Orthorhombic ZrAuAl from first principles

This crystal was derived from ZrCuAl (Imma) by replacing Cu by Au.

PBEsol: plane-wave DFT (VASP), gave the structure
PET-MAD-S 1.6: machine-learned potential, relaxed for itself
LAK: meta-GGA DFT (VASP), at the PBEsol geometry

Computing times, on virtual CPUs of a shared Intel Xeon server
Method | k-points | One run
PBEsol (VASP) | 11×11×11 | 4 min on 1 CPU
LAK (VASP) | 11×11×11 | 10 min on 6 CPUs
PET-MAD-S 1.6 | n/a | under 1 s on 1 CPU
One run is the wall time to compute the 6-atom cell from scratch, at fixed geometry with those k-points, plus any analysis of its bands, orbitals and charges, which differs between methods.

The density of states is a broadened average over interpolated bands, and can be 20% or more from the value at the Fermi level itself. A review of the runs doubts the density of states, as the average over energy may be far from the value at the Fermi level itself, and can even change the other way.

The crystal is orthorhombic (Imma). Its primitive cell in extended XYZ format, in Å:
6
Lattice="2.6459 -2.6991 -3.7 -2.6459 2.6991 -3.7 2.6459 2.6991 3.7" pbc="T T T"
Al 0 2.699 0
Al 0 0 -3.7
Au 1.323 1.35 -1.85
Au 1.323 -1.35 -1.85
Zr 3.969 0 -0.959
Zr -1.323 2.699 -2.741

At 0 K, PET-MAD-S 1.6 finds no imaginary vibration in a supercell of 48 atoms.

Formation energy (eV/atom): PBEsol gives −0.609, PET-MAD-S 1.6 gives −0.631
Volume per atom (Å³): PBEsol gives 17.62, PET-MAD-S 1.6 gives 17.92
Bulk modulus (GPa): PET-MAD-S 1.6 gives 124
Density of states at E_F (states/eV per atom): PBEsol gives 1.13, LAK gives 1.01

It has no band gap in PBEsol, and the states at the Fermi level are mainly Zr d. The force field EAM disagrees on the volume per atom, giving 19.28 Å³.